Relaxed structures: Ta4Nb2N3

Biaxial strain was applied to Ta4Nb2N3 in the (001) plane. Positive strain is tensile. Indices refer to the conventional cell of the ordered crystal (Cm). On the hexagonal axes of the simpler crystal in which Nb and Ta aren't told apart, (001) is of the type {0001}. The atoms and the rest of the lattice relaxed, so that the only stress is the imposed one.

Ta4Nb2N3 (Cm), -1% biaxial strain in the (001) plane, relaxed in r2SCAN (VASP):
{"group": "Cm", "cell": {"a": 5.253, "b": 9.073, "c": 4.998, "beta": 90.05}, "sites": [["N", "2a", 0.0019, 0, 0.9998], ["N", "4b", 0.4997, 0.1652, 0.5014], ["Nb", "4b", 0.3331, 0.3329, 0.2466], ["Ta", "2a", 0.1654, 0.5, 0.7561], ["Ta", "2a", 0.3349, 0, 0.245], ["Ta", "4b", 0.1661, 0.1673, 0.7516]]}

Ta4Nb2N3 (Cm), -1% biaxial strain in the (001) plane, relaxed in PBEsol (VASP):
{"group": "Cm", "cell": {"a": 5.217, "b": 9.014, "c": 4.974, "beta": 90.01}, "sites": [["N", "2a", 0.4987, 0.5, 0.9998], ["N", "4b", 0.0001, 0.3345, 0.4993], ["Nb", "4b", 0.1668, 0.167, 0.7526], ["Ta", "2a", 0.1655, 0.5, 0.7542], ["Ta", "2a", 0.3342, 0, 0.2448], ["Ta", "4b", 0.3338, 0.3328, 0.2487]]}

Ta4Nb2N3 (Cm), +1% biaxial strain in the (001) plane, relaxed in r2SCAN (VASP):
{"group": "Cm", "cell": {"a": 5.359, "b": 9.256, "c": 4.91, "beta": 90.06}, "sites": [["N", "2a", 0.0021, 0, 0.9992], ["N", "4b", 0.4996, 0.165, 0.5016], ["Nb", "4b", 0.334, 0.3339, 0.2478], ["Ta", "2a", 0.1663, 0.5, 0.7552], ["Ta", "2a", 0.3336, 0, 0.2462], ["Ta", "4b", 0.1654, 0.1665, 0.7503]]}

Ta4Nb2N3 (Cm), +1% biaxial strain in the (001) plane, relaxed in PBEsol (VASP):
{"group": "Cm", "cell": {"a": 5.323, "b": 9.196, "c": 4.885, "beta": 90.02}, "sites": [["N", "2a", 0.0015, 0, 0.9997], ["N", "4b", 0.4998, 0.1654, 0.5009], ["Nb", "4b", 0.3339, 0.3338, 0.2486], ["Ta", "2a", 0.1668, 0.5, 0.7542], ["Ta", "2a", 0.3332, 0, 0.247], ["Ta", "4b", 0.1655, 0.1666, 0.7501]]}

Ta4Nb2N3 (Cm), +2% biaxial strain in the (001) plane, relaxed in r2SCAN (VASP):
{"group": "Cm", "cell": {"a": 5.412, "b": 9.347, "c": 4.873, "beta": 90.07}, "sites": [["N", "2a", 0.0022, 0, 0.9989], ["N", "4b", 0.4995, 0.165, 0.5018], ["Nb", "4b", 0.3343, 0.3342, 0.2482], ["Ta", "2a", 0.1667, 0.5, 0.7548], ["Ta", "2a", 0.3331, 0, 0.2467], ["Ta", "4b", 0.1652, 0.1663, 0.7499]]}

Ta4Nb2N3 (Cm), +2% biaxial strain in the (001) plane, relaxed in PBEsol (VASP):
{"group": "Cm", "cell": {"a": 5.376, "b": 9.287, "c": 4.847, "beta": 90.03}, "sites": [["N", "2a", 0.4984, 0.5, 0.0005], ["N", "4b", 0.0002, 0.3347, 0.499], ["Nb", "4b", 0.1659, 0.1658, 0.7509], ["Ta", "2a", 0.1674, 0.5, 0.7525], ["Ta", "2a", 0.3328, 0, 0.2463], ["Ta", "4b", 0.3346, 0.3337, 0.2504]]}

Ta4Nb2N3 (Cm), +2% biaxial strain in the (001) plane, other dimensions held, relaxed in r2SCAN (VASP):
{"group": "Cm", "cell": {"a": 5.412, "b": 9.347, "c": 4.951, "beta": 90.05}, "sites": [["N", "2a", 0.4977, 0.5, 0.0011], ["N", "4b", 0.0005, 0.3351, 0.4981], ["Nb", "4b", 0.1657, 0.1659, 0.7518], ["Ta", "2a", 0.1666, 0.5, 0.7534], ["Ta", "2a", 0.3335, 0, 0.2451], ["Ta", "4b", 0.3349, 0.3337, 0.2503]]}

Ta4Nb2N3 (Cm), +2% biaxial strain in the (001) plane, other dimensions held, relaxed in PBEsol (VASP):
{"group": "Cm", "cell": {"a": 5.376, "b": 9.287, "c": 4.928, "beta": 90.0}, "sites": [["N", "2a", 0.4983, 0.5, 0.0005], ["N", "4b", 0.0002, 0.3347, 0.4989], ["Nb", "4b", 0.1659, 0.1659, 0.7509], ["Ta", "2a", 0.1672, 0.5, 0.7525], ["Ta", "2a", 0.333, 0, 0.2462], ["Ta", "4b", 0.3347, 0.3337, 0.2506]]}
